Computed properties of Na4TaNb3O12 (Im-3m)

Na4TaNb3O12 was built from NaTaO3 (Pm-3m) by replacing 75% of the Ta by Nb in an ordered pattern.

Method
Structure relaxed by LDA in the program Quantum ESPRESSO. Also run on that structure: the hybrid HSE06@PBE (GPAW). Relaxed separately: the machine-learned potential SevenNet-0.

Computing times, on virtual CPUs of a shared server
Method | k-points | One run
LDA (Quantum ESPRESSO) | 4×4×4 | 3.5 min on 4 CPUs
HSE06@PBE (GPAW) | 2×2×2 | not given
SevenNet-0 | n/a | under 1 s on 1 CPU
One run is the wall time to compute the 20-atom cell from scratch, at fixed geometry with those k-points, plus any analysis of its bands, orbitals and charges, which differs between methods.

A machine-learned potential finds that this structure, once disturbed, distorts and gains at least 21 meV per atom.

Structure
The crystal is cubic, Im-3m (No. 229), with a = 7.834 Å. Its sites are O 12e (0, 0, 0.250), 12d (0, 1/4, 1/2); Na 8c (1/4, 1/4, 1/4); Nb 6b (0, 0, 1/2); Ta 2a (0, 0, 0). Ta has 6 O at 1.96 Å; Nb has 6 O at 1.96 Å.

Properties
Property | Method and value
Band gap (eV) | LDA gives 1.79, HSE06@PBE gives 3.71
Formation energy (eV/atom) | LDA gives −2.838, SevenNet-0 gives −2.485
Volume per atom (Å³) | LDA gives 12.02, SevenNet-0 gives 12.82
Bulk modulus (GPa) | SevenNet-0 gives 183

In LDA the gap is nearly direct in this ordered cell; the valence edge is mainly O p; the conduction edge is mainly Nb d and Ta d.

Stability
At 0 K, SevenNet-0 finds it unstable, with imaginary vibration at the zone centre (down to 154i cm⁻¹).